Computed properties of Fe2AlGe (I4/mmm)

This crystal was built from Fe2AlGe (P4/mmm) by rearranging the Al and Ge atoms into a pattern of space group I4/mmm.

How was it computed?
PBEsol: plane-wave DFT (VASP), gave the structure
PET-OMat-S: machine-learned potential, relaxed for itself

Computing times, on virtual CPUs of a shared AMD EPYC server
Method | k-points | One run
PBEsol (VASP) | 6×6×6 | 4 min on 12 CPUs
PET-OMat-S | n/a | under 1 s on 1 CPU
One run is the wall time to compute the 16-atom cell from scratch, at fixed geometry with those k-points, plus any analysis of its bands, orbitals and charges, which differs between methods.

The spins were started parallel, and another order may lie lower. The k-mesh alone can make changes of about 3% in the density of states, so its trend here is hardly resolved.

Where are the atoms?
The crystal is tetragonal (I4/mmm). Its primitive cell in POSCAR format:
Fe2AlGe
1.0
0 0 5.6541
4.0147 4.0147 2.827
-4.0147 4.0147 -2.827
Al Ge Fe
4 4 8
Direct
0 0.0087 0.0087
0 0.4913 0.4913
0.7587 0.4913 0.0087
0.2413 0.0087 0.4913
0.5 0.9887 0.9887
0.5 0.5113 0.5113
0.7613 0.9887 0.5113
0.2387 0.5113 0.9887
0.2749 0.25 0.25
0.25 0.75 0.75
0.7251 0.25 0.25
0.75 0.75 0.75
0 0.25 0.75
0 0.75 0.25
0.5 0.25 0.75
0.5 0.75 0.25

What is known of its stability?
At 0 K, PET-OMat-S finds no imaginary vibration at the zone centre.

What does the calculation predict?
Formation energy (eV/atom): PBEsol gives −0.316, PET-OMat-S gives −0.220
Spin moment per atom (μB): PBEsol gives 0.06
Volume per atom (Å³): PBEsol gives 11.39, PET-OMat-S gives 11.77
Bulk modulus (GPa): PET-OMat-S gives 177

It has no band gap in PBEsol, and the states at the Fermi level are mainly Fe d.